Relaxed structures: AuSn4Sb3

Films of AuSn4Sb3 were cut with (010) or (110) faces. Each has the bulk's composition, and bare surfaces. Indices refer to the conventional cell of the ordered crystal (Pmn21). The in-plane lattice was held at the bulk's, and all atoms relaxed.

The (010) surface of AuSn4Sb3 (Pmn21), 8.0 Å film, relaxed in r2SCAN:
16
Lattice="7.6008 0 0 0 9.2212 0 0 0 18.33" pbc="T T F"
Sb 3.872 2.43 6.395
Sb 3.872 6.791 6.395
Sn 1.115 2.134 6.891
Sn 1.115 7.088 6.891
Sn 4.795 0 7.701
Au 7.437 0 7.75
Sb 0.04 4.611 7.922
Sn 4.706 4.611 8.124
Sn 0.906 0 10.206
Sb 3.841 0 10.408
Sn 0.995 4.611 10.629
Au 3.636 4.611 10.58
Sn 4.915 2.477 11.439
Sn 4.915 6.744 11.439
Sb 0.072 2.181 11.935
Sb 0.072 7.04 11.935

The (010) surface of AuSn4Sb3 (Pmn21), 8.0 Å film, relaxed in PBEsol:
16
Lattice="7.5567 0 0 0 9.1621 0 0 0 18.33" pbc="T T F"
Sb 3.868 2.435 6.402
Sb 3.868 6.727 6.402
Sn 1.139 2.126 6.96
Sn 1.139 7.036 6.96
Sn 4.743 0 7.704
Au 7.365 0 7.688
Sb 0.019 4.581 7.934
Sn 4.654 4.581 8.183
Sn 0.876 0 10.147
Sb 3.797 0 10.396
Sn 0.965 4.581 10.626
Au 3.587 4.581 10.642
Sn 4.917 2.455 11.37
Sn 4.917 6.707 11.37
Sb 0.09 2.146 11.928
Sb 0.09 7.017 11.928

The (110) surface of AuSn4Sb3 (Pmn21), 12.0 Å film, relaxed in r2SCAN:
32
Lattice="12.2038 0 0 0 7.6008 0 0 0 24.2019" pbc="T T F"
Sb 7.855 0.072 6.5
Sb 5.083 3.887 7.102
Sn 7.72 4.938 7.214
Sn 5.45 1.112 7.643
Sb 0.04 0.063 7.9
Sn 9.627 1.059 8.532
Au 9.614 3.7 8.524
Sn 11.92 4.925 8.499
Au 4.218 7.572 9.642
Sn 4.399 4.93 9.701
Sn 1.768 0.858 10.012
Sb 1.751 3.784 10.186
Sn 8.875 4.709 10.87
Sb 8.753 0.001 11.087
Sn 6.019 0.907 11.355
Sb 6.24 3.788 11.651
Sb 0.753 7.588 12.551
Sn 0.973 4.708 12.847
Sb 10.443 3.802 13.115
Sn 10.322 0.909 13.332
Sb 5.242 7.585 14.016
Sn 5.225 4.658 14.19
Sn 2.594 1.13 14.501
Au 2.775 3.772 14.56
Sn 7.277 1.124 15.703
Sn 9.57 4.859 15.669
Au 9.583 7.5 15.678
Sb 6.953 3.863 16.301
Sn 1.543 4.912 16.559
Sn 11.476 1.138 16.988
Sb 1.91 0.086 17.1
Sb 11.342 3.872 17.702

The (110) surface of AuSn4Sb3 (Pmn21), 12.0 Å film, relaxed in PBEsol:
32
Lattice="12.1366 0 0 0 7.5567 0 0 0 24.2019" pbc="T T F"
Sb 7.777 0.073 6.528
Sb 5.031 3.862 7.159
Sn 7.646 4.923 7.297
Sn 5.406 1.1 7.717
Sb 0.029 0.072 7.896
Sn 9.559 1.04 8.538
Au 9.575 3.664 8.509
Sn 11.853 4.917 8.58
Au 4.119 7.503 9.666
Sn 4.396 4.888 9.761
Sn 1.7 0.865 10.032
Sb 1.749 3.769 10.238
Sn 8.876 4.693 10.854
Sb 8.699 0.008 11.079
Sn 5.978 0.902 11.306
Sb 6.263 3.757 11.659
Sb 0.691 7.535 12.543
Sn 0.976 4.68 12.895
Sb 10.392 3.786 13.123
Sn 10.215 0.915 13.347
Sb 5.205 7.547 13.964
Sn 5.254 4.643 14.17
Sn 2.558 1.109 14.441
Au 2.835 3.724 14.536
Sn 7.238 1.138 15.621
Sn 9.532 4.819 15.664
Au 9.516 7.442 15.693
Sb 6.925 3.851 16.306
Sn 1.549 4.879 16.485
Sn 11.445 1.145 16.905
Sb 1.924 0.083 17.043
Sb 11.314 3.851 17.674
